Relaxed structures: W3MoS8

Hydrostatic pressure was applied to W3MoS8. The atoms and the lattice relaxed at each pressure.

W3MoS8 (Imm2), relaxed in optB86b-vdW (VASP):
{"group": "Imm2", "cell": {"a": 3.167, "b": 24.826, "c": 5.485}, "sites": [["Mo", "2a", 0, 0, 0.3325], ["S", "4d", 0, 0.0633, 0.6666], ["S", "4d", 0, 0.1864, 0.3333], ["S", "4d", 0, 0.3136, 0.3334], ["S", "4d", 0, 0.4367, 0.6667], ["W", "2b", 0, 0.5, 0.3342], ["W", "4d", 0, 0.25, 0.6666]]}

W3MoS8 (Imm2), relaxed in LDA (SIESTA):
{"group": "Imm2", "cell": {"a": 3.129, "b": 24.017, "c": 5.419}, "sites": [["Mo", "2a", 0, 0, 0.668], ["S", "4d", 0, 0.0651, 0.3335], ["S", "4d", 0, 0.1847, 0.6663], ["S", "4d", 0, 0.3153, 0.6663], ["S", "4d", 0, 0.4348, 0.3339], ["W", "2b", 0, 0.5, 0.666], ["W", "4d", 0, 0.25, 0.333]]}

W3MoS8 (Imm2), at 2 GPa, relaxed in r2SCAN+D3(BJ) (VASP):
{"group": "Imm2", "cell": {"a": 3.153, "b": 24.12, "c": 5.462}, "sites": [["Mo", "2a", 0, 0, 0.3323], ["S", "4d", 0, 0.0646, 0.6669], ["S", "4d", 0, 0.1852, 0.3334], ["S", "4d", 0, 0.3148, 0.3334], ["S", "4d", 0, 0.4354, 0.6663], ["W", "2b", 0, 0.5, 0.3344], ["W", "4d", 0, 0.25, 0.6667]]}

W3MoS8 (Imm2), at 2 GPa, relaxed in rev-vdW-DF2 (Quantum ESPRESSO):
{"group": "Imm2", "cell": {"a": 3.155, "b": 24.139, "c": 5.466}, "sites": [["Mo", "2a", 0, 0, 0.3324], ["S", "4d", 0, 0.0652, 0.6667], ["S", "4d", 0, 0.1846, 0.3333], ["S", "4d", 0, 0.3154, 0.3334], ["S", "4d", 0, 0.4347, 0.6665], ["W", "2b", 0, 0.5, 0.3343], ["W", "4d", 0, 0.25, 0.6667]]}

W3MoS8 (Imm2), at 2 GPa, relaxed in r2SCAN+rVV10 (VASP):
{"group": "Imm2", "cell": {"a": 3.153, "b": 24.241, "c": 5.462}, "sites": [["Mo", "2a", 0, 0, 0.6677], ["S", "4d", 0, 0.0643, 0.333], ["S", "4d", 0, 0.1855, 0.6666], ["S", "4d", 0, 0.3145, 0.6665], ["S", "4d", 0, 0.4356, 0.3339], ["W", "2b", 0, 0.5, 0.6658], ["W", "4d", 0, 0.25, 0.3332]]}

W3MoS8 (Imm2), at 2 GPa, relaxed in LDA (SIESTA):
{"group": "Imm2", "cell": {"a": 3.114, "b": 23.508, "c": 5.393}, "sites": [["Mo", "2a", 0, 0, 0.6681], ["S", "4d", 0, 0.0665, 0.3337], ["S", "4d", 0, 0.1832, 0.6662], ["S", "4d", 0, 0.3168, 0.6661], ["S", "4d", 0, 0.4334, 0.334], ["W", "2b", 0, 0.5, 0.6662], ["W", "4d", 0, 0.25, 0.3328]]}

W3MoS8 (Imm2), at 4 GPa, relaxed in r2SCAN+D3(BJ) (VASP):
{"group": "Imm2", "cell": {"a": 3.139, "b": 23.706, "c": 5.437}, "sites": [["Mo", "2a", 0, 0, 0.3323], ["S", "4d", 0, 0.0657, 0.6668], ["S", "4d", 0, 0.1841, 0.3333], ["S", "4d", 0, 0.316, 0.3334], ["S", "4d", 0, 0.4342, 0.6664], ["W", "2b", 0, 0.5, 0.3343], ["W", "4d", 0, 0.25, 0.6667]]}

W3MoS8 (Imm2), at 4 GPa, relaxed in rev-vdW-DF2 (Quantum ESPRESSO):
{"group": "Imm2", "cell": {"a": 3.14, "b": 23.709, "c": 5.439}, "sites": [["Mo", "2a", 0, 0, 0.3324], ["S", "4d", 0, 0.0665, 0.6667], ["S", "4d", 0, 0.1833, 0.3333], ["S", "4d", 0, 0.3167, 0.3334], ["S", "4d", 0, 0.4335, 0.6666], ["W", "2b", 0, 0.5, 0.3342], ["W", "4d", 0, 0.25, 0.6667]]}

W3MoS8 (Imm2), at 4 GPa, relaxed in r2SCAN+rVV10 (VASP):
{"group": "Imm2", "cell": {"a": 3.139, "b": 23.807, "c": 5.437}, "sites": [["Mo", "2a", 0, 0, 0.6678], ["S", "4d", 0, 0.0655, 0.3333], ["S", "4d", 0, 0.1843, 0.6665], ["S", "4d", 0, 0.3157, 0.6664], ["S", "4d", 0, 0.4344, 0.3339], ["W", "2b", 0, 0.5, 0.6659], ["W", "4d", 0, 0.25, 0.3331]]}

W3MoS8 (Imm2), at 4 GPa, relaxed in LDA (SIESTA):
{"group": "Imm2", "cell": {"a": 3.099, "b": 23.178, "c": 5.368}, "sites": [["Mo", "2a", 0, 0, 0.3324], ["S", "4d", 0, 0.0676, 0.6667], ["S", "4d", 0, 0.1822, 0.3333], ["S", "4d", 0, 0.3178, 0.3335], ["S", "4d", 0, 0.4323, 0.6665], ["W", "2b", 0, 0.5, 0.3343], ["W", "4d", 0, 0.25, 0.6667]]}

W3MoS8 (Imm2), at 8 GPa, relaxed in r2SCAN+D3(BJ) (VASP):
{"group": "Imm2", "cell": {"a": 3.112, "b": 23.143, "c": 5.39}, "sites": [["Mo", "2a", 0, 0, 0.3324], ["S", "4d", 0, 0.0674, 0.6667], ["S", "4d", 0, 0.1824, 0.3333], ["S", "4d", 0, 0.3176, 0.3334], ["S", "4d", 0, 0.4326, 0.6666], ["W", "2b", 0, 0.5, 0.3343], ["W", "4d", 0, 0.25, 0.6667]]}

W3MoS8 (Imm2), at 8 GPa, relaxed in rev-vdW-DF2 (Quantum ESPRESSO):
{"group": "Imm2", "cell": {"a": 3.112, "b": 23.146, "c": 5.39}, "sites": [["Mo", "2a", 0, 0, 0.3325], ["S", "4d", 0, 0.0682, 0.6665], ["S", "4d", 0, 0.1816, 0.3333], ["S", "4d", 0, 0.3184, 0.3335], ["S", "4d", 0, 0.4318, 0.6667], ["W", "2b", 0, 0.5, 0.3342], ["W", "4d", 0, 0.25, 0.6667]]}

W3MoS8 (Imm2), at 8 GPa, relaxed in optB86b-vdW (VASP):
{"group": "Imm2", "cell": {"a": 3.108, "b": 23.151, "c": 5.383}, "sites": [["Mo", "2a", 0, 0, 0.3326], ["S", "4d", 0, 0.0681, 0.6662], ["S", "4d", 0, 0.1816, 0.3332], ["S", "4d", 0, 0.3185, 0.3335], ["S", "4d", 0, 0.4319, 0.6671], ["W", "2b", 0, 0.5, 0.3341], ["W", "4d", 0, 0.25, 0.6667]]}

W3MoS8 (Imm2), at 8 GPa, relaxed in r2SCAN+rVV10 (VASP):
{"group": "Imm2", "cell": {"a": 3.113, "b": 23.228, "c": 5.392}, "sites": [["Mo", "2a", 0, 0, 0.3324], ["S", "4d", 0, 0.0672, 0.6667], ["S", "4d", 0, 0.1826, 0.3334], ["S", "4d", 0, 0.3174, 0.3335], ["S", "4d", 0, 0.4327, 0.6664], ["W", "2b", 0, 0.5, 0.3341], ["W", "4d", 0, 0.25, 0.6668]]}

W3MoS8 (Imm2), at 8 GPa, relaxed in LDA (SIESTA):
{"group": "Imm2", "cell": {"a": 3.073, "b": 22.725, "c": 5.323}, "sites": [["Mo", "2a", 0, 0, 0.3325], ["S", "4d", 0, 0.069, 0.6666], ["S", "4d", 0, 0.1807, 0.3332], ["S", "4d", 0, 0.3193, 0.3334], ["S", "4d", 0, 0.4309, 0.6668], ["W", "2b", 0, 0.5, 0.3343], ["W", "4d", 0, 0.25, 0.6666]]}
